Trigonal BaSrCd3Hg from first principles

This crystal was built from BaSrMg4 (F-43m) by replacing Mg by Hg, then replacing 75% of the Hg by Cd in an ordered pattern.

The geometry is from r2SCAN (VASP, 520 eV cutoff) under symmetry constraints. Values from PBEsol (GPAW) and the machine-learned potential PET-OMAD-S follow a separate relaxation.

Computing times, on virtual CPUs of a shared Intel Xeon server
Method | k-points | One run
r2SCAN (VASP) | 7×7×7 | not given
r2SCAN (GPAW) | 7×7×7 | 4 min on 8 CPUs
PBEsol (GPAW) | 7×7×7 | 1.7 min on 4 CPUs
rMS-RPBEl (VASP) | 7×7×7 | not given
PET-OMAD-S | n/a | under 1 s on 1 CPU
One run is the wall time to compute the 6-atom cell from scratch, at fixed geometry with those k-points, plus any analysis of its bands, orbitals and charges, which differs between methods.

The density of states is a broadened average over interpolated bands, and can be 20% or more from the value at the Fermi level itself. The k-mesh alone can make changes of about 3% in the density of states, so its trend here is hardly resolved.

The crystal is trigonal (R3m). Its primitive cell in extended XYZ format, in Å:
6
Lattice="-0.1007 4.4808 4.4808 4.3801 0 4.3801 4.3801 4.3801 0" pbc="T T T"
Cd 5.432 3.328 5.516
Cd 5.432 5.516 3.328
Cd 3.245 3.328 3.328
Hg 3.197 5.563 5.563
Sr 6.499 6.641 6.641
Ba -0.092 4.472 4.472

At 0 K, PET-OMAD-S finds no imaginary vibration in a supercell of 48 atoms. Its r2SCAN energy of mixing from BaSrHg4 and BaSrCd4 in the F-43m structure is −10 meV/atom.

Property | r2SCAN | PBEsol | PET-OMAD-S
Formation energy (eV/atom) | −0.359 | −0.344 | −0.353
Volume per atom (Å³) | 28.98 | 27.57 | 27.58
Bulk modulus (GPa) | n/a | n/a | 34
Density of states within 0.4 eV of E_F (states/eV per atom) | 0.66 | 0.67 | n/a

It has no band gap in r2SCAN.